Relaxed structures: Sn2Si3C2Ge3

Biaxial strain was applied to Sn2Si3C2Ge3 in the (0001) plane. Positive strain is tensile. Indices refer to the conventional cell of the ordered crystal (R3m). The atoms and the rest of the lattice relaxed, so that the only stress is the imposed one.

Sn2Si3C2Ge3 (R3m), -2.4% biaxial strain in the (0001) plane, relaxed in PBEsol (VASP):
{"group": "R3m", "cell": {"a": 3.651, "c": 47.925}, "sites": [["C", "3a", 0, 0, 0.547], ["C", "3a", 0, 0, 0.7512], ["Ge", "3a", 0, 0, 0.1439], ["Ge", "3a", 0, 0, 0.3578], ["Ge", "3a", 0, 0, 0.9556], ["Si", "3a", 0, 0, 0.005], ["Si", "3a", 0, 0, 0.4077], ["Si", "3a", 0, 0, 0.791], ["Sn", "3a", 0, 0, 0.1985], ["Sn", "3a", 0, 0, 0.5924]]}

Sn2Si3C2Ge3 (R3m), -1.2% biaxial strain in the (0001) plane, relaxed in PBEsol (VASP):
{"group": "R3m", "cell": {"a": 3.696, "c": 47.398}, "sites": [["C", "3a", 0, 0, 0.2489], ["C", "3a", 0, 0, 0.4526], ["Ge", "3a", 0, 0, 0.0451], ["Ge", "3a", 0, 0, 0.6428], ["Ge", "3a", 0, 0, 0.8563], ["Si", "3a", 0, 0, 0.2088], ["Si", "3a", 0, 0, 0.5923], ["Si", "3a", 0, 0, 0.9952], ["Sn", "3a", 0, 0, 0.4069], ["Sn", "3a", 0, 0, 0.8011]]}

Sn2Si3C2Ge3 (R3m), +1.2% biaxial strain in the (0001) plane, relaxed in PBEsol (VASP):
{"group": "R3m", "cell": {"a": 3.785, "c": 46.832}, "sites": [["C", "3a", 0, 0, 0.2489], ["C", "3a", 0, 0, 0.4524], ["Ge", "3a", 0, 0, 0.0457], ["Ge", "3a", 0, 0, 0.6436], ["Ge", "3a", 0, 0, 0.8566], ["Si", "3a", 0, 0, 0.2083], ["Si", "3a", 0, 0, 0.5925], ["Si", "3a", 0, 0, 0.9952], ["Sn", "3a", 0, 0, 0.406], ["Sn", "3a", 0, 0, 0.8005]]}

Sn2Si3C2Ge3 (R3m), +2.4% biaxial strain in the (0001) plane, relaxed in PBEsol (VASP):
{"group": "R3m", "cell": {"a": 3.83, "c": 46.608}, "sites": [["C", "3a", 0, 0, 0.2489], ["C", "3a", 0, 0, 0.4524], ["Ge", "3a", 0, 0, 0.046], ["Ge", "3a", 0, 0, 0.644], ["Ge", "3a", 0, 0, 0.8567], ["Si", "3a", 0, 0, 0.2081], ["Si", "3a", 0, 0, 0.5926], ["Si", "3a", 0, 0, 0.9952], ["Sn", "3a", 0, 0, 0.4057], ["Sn", "3a", 0, 0, 0.8003]]}

Sn2Si3C2Ge3 (R3m), +2.4% biaxial strain in the (0001) plane, other dimensions held, relaxed in PBEsol (VASP):
{"group": "R3m", "cell": {"a": 3.83, "c": 47.075}, "sites": [["C", "3a", 0, 0, 0.2487], ["C", "3a", 0, 0, 0.4522], ["Ge", "3a", 0, 0, 0.046], ["Ge", "3a", 0, 0, 0.644], ["Ge", "3a", 0, 0, 0.8567], ["Si", "3a", 0, 0, 0.2082], ["Si", "3a", 0, 0, 0.5927], ["Si", "3a", 0, 0, 0.9953], ["Sn", "3a", 0, 0, 0.4058], ["Sn", "3a", 0, 0, 0.8003]]}
